Crystal record: CuNiAl (Pmmm)

CuNiAl was derived from RuRhAl (Pmmm; itself made from Al2Cu by substitution) by replacing Ru by Cu, then replacing Rh by Ni.

Method
Structure relaxed by PBEsol in the program VASP. Relaxed separately: the machine-learned potential PET-OMat-S.

Computing times, on virtual CPUs of a shared server
Method | k-points | One run
PBEsol (VASP) | 12×8×9 | 58 s on 1 CPU
r2SCAN (VASP) | 12×8×9 | 5.9 min on 1 CPU
PET-OMat-S | n/a | under 1 s on 1 CPU
One run is the wall time to compute the 3-atom cell from scratch, at fixed geometry with those k-points, plus any analysis of its bands, orbitals and charges, which differs between methods.

A machine-learned potential finds that this structure, once disturbed, distorts and gains at least 7 meV per atom. The density of states is a broadened average over interpolated bands, and can be 20% or more from the value at the Fermi level itself. The properties listed below are for a state with no moment on Ni. The Fermi velocity is from interpolated bands, which at times puts it 10 to 20% too low.

Properties
Formation energy (eV/atom): PBEsol gives −0.139, PET-OMat-S gives −0.165
Volume per atom (Å³): PBEsol gives 13.95, PET-OMat-S gives 14.38
Bulk modulus (GPa): PBEsol gives 129, PET-OMat-S gives 114
Density of states at E_F (states/eV per atom): PBEsol gives 0.43
Shear modulus (GPa): PBEsol gives 53, PET-OMat-S gives 49
Debye temperature from elasticity (K): PBEsol gives 416, PET-OMat-S gives 400
Highest phonon at Γ (cm⁻¹): PBEsol gives 403, PET-OMat-S gives 392
Mean Fermi velocity (10⁵ m/s): PBEsol gives 6.3

It has no band gap in PBEsol.

Stability
At 0 K, PBEsol finds no imaginary vibration at the zone centre, though PET-OMat-S finds a vibration that is very soft or unstable.

Structure
{"space_group": "Pmmm (No. 47)", "abc_angstrom": [2.643, 3.952, 4.007], "angles": [90, 90, 90], "sites": [["Al", "1f", 0.5, 0.5, 0], ["Cu", "1d", 0.5, 0, 0.5], ["Ni", "1a", 0, 0, 0]]}